Relaxed structures: HfZrO4

Shear strain was applied to HfZrO4 between [010] and [100]. The strain is the decrease of the right angle between them, in hundredths of a radian. Indices refer to the conventional cell of the ordered crystal (Pmmn). On the tetragonal axes of the simpler crystal in which Zr and Hf aren't told apart, [010] is of the type <100> and [100] is of the type <100>. Only the atoms relaxed in the strained cells.

HfZrO4 (Pmmn), relaxed in PBEsol:
{"group": "Pmmn", "origin": 2, "cell": {"a": 3.576, "b": 3.576, "c": 10.343}, "sites": [["Hf", "2a", 0.25, 0.25, 0.6247], ["O", "2b", 0.25, 0.75, 0.0244], ["O", "2b", 0.25, 0.75, 0.2755], ["O", "2b", 0.25, 0.75, 0.5248], ["O", "2b", 0.25, 0.75, 0.7737], ["Zr", "2a", 0.25, 0.25, 0.1253]]}

HfZrO4 (Pmmn), relaxed in r2SCAN:
{"group": "Pmmn", "origin": 2, "cell": {"a": 3.589, "b": 3.589, "c": 10.43}, "sites": [["Hf", "2a", 0.25, 0.25, 0.6245], ["O", "2b", 0.25, 0.75, 0.0266], ["O", "2b", 0.25, 0.75, 0.278], ["O", "2b", 0.25, 0.75, 0.5269], ["O", "2b", 0.25, 0.75, 0.7755], ["Zr", "2a", 0.25, 0.25, 0.1255]]}

HfZrO4 (Pmmn), +0.75% shear strain between [010] and [100], relaxed in PBEsol:
{"group": "P2/c", "cell": {"a": 3.576, "b": 10.343, "c": 5.038, "beta": 134.78}, "sites": [["Hf", "2e", 0, 0.3753, 0.75], ["O", "2f", 0.5, 0.0244, 0.75], ["O", "2f", 0.5, 0.2263, 0.25], ["O", "2f", 0.5, 0.2755, 0.75], ["O", "2f", 0.5, 0.4752, 0.25], ["Zr", "2e", 0, 0.1253, 0.25]]}

HfZrO4 (Pmmn), +0.75% shear strain between [010] and [100], relaxed in r2SCAN:
{"group": "P2/c", "cell": {"a": 3.589, "b": 10.431, "c": 5.056, "beta": 134.78}, "sites": [["Hf", "2e", 0, 0.3755, 0.75], ["O", "2f", 0.5, 0.0266, 0.75], ["O", "2f", 0.5, 0.2245, 0.25], ["O", "2f", 0.5, 0.278, 0.75], ["O", "2f", 0.5, 0.4731, 0.25], ["Zr", "2e", 0, 0.1255, 0.25]]}

HfZrO4 (Pmmn), +1.5% shear strain between [010] and [100], relaxed in PBEsol:
{"group": "P2/c", "cell": {"a": 3.576, "b": 10.343, "c": 5.019, "beta": 134.57}, "sites": [["Hf", "2e", 0, 0.3753, 0.75], ["O", "2f", 0.5, 0.0245, 0.75], ["O", "2f", 0.5, 0.2263, 0.25], ["O", "2f", 0.5, 0.2756, 0.75], ["O", "2f", 0.5, 0.4752, 0.25], ["Zr", "2e", 0, 0.1253, 0.25]]}

HfZrO4 (Pmmn), +1.5% shear strain between [010] and [100], relaxed in r2SCAN:
{"group": "P2/c", "cell": {"a": 3.589, "b": 10.431, "c": 5.037, "beta": 134.57}, "sites": [["Hf", "2e", 0, 0.3755, 0.75], ["O", "2f", 0.5, 0.0267, 0.75], ["O", "2f", 0.5, 0.2245, 0.25], ["O", "2f", 0.5, 0.278, 0.75], ["O", "2f", 0.5, 0.4731, 0.25], ["Zr", "2e", 0, 0.1255, 0.25]]}

HfZrO4 (Pmmn), +2.25% shear strain between [010] and [100], relaxed in PBEsol:
{"group": "P2/c", "cell": {"a": 3.576, "b": 10.343, "c": 5.0, "beta": 134.35}, "sites": [["Hf", "2e", 0, 0.3753, 0.75], ["O", "2f", 0.5, 0.0245, 0.75], ["O", "2f", 0.5, 0.2262, 0.25], ["O", "2f", 0.5, 0.2756, 0.75], ["O", "2f", 0.5, 0.4751, 0.25], ["Zr", "2e", 0, 0.1253, 0.25]]}

HfZrO4 (Pmmn), +2.25% shear strain between [010] and [100], relaxed in r2SCAN:
{"group": "P2/c", "cell": {"a": 3.589, "b": 10.431, "c": 5.018, "beta": 134.35}, "sites": [["Hf", "2e", 0, 0.3755, 0.75], ["O", "2f", 0.5, 0.0267, 0.75], ["O", "2f", 0.5, 0.2244, 0.25], ["O", "2f", 0.5, 0.2781, 0.75], ["O", "2f", 0.5, 0.473, 0.25], ["Zr", "2e", 0, 0.1255, 0.25]]}
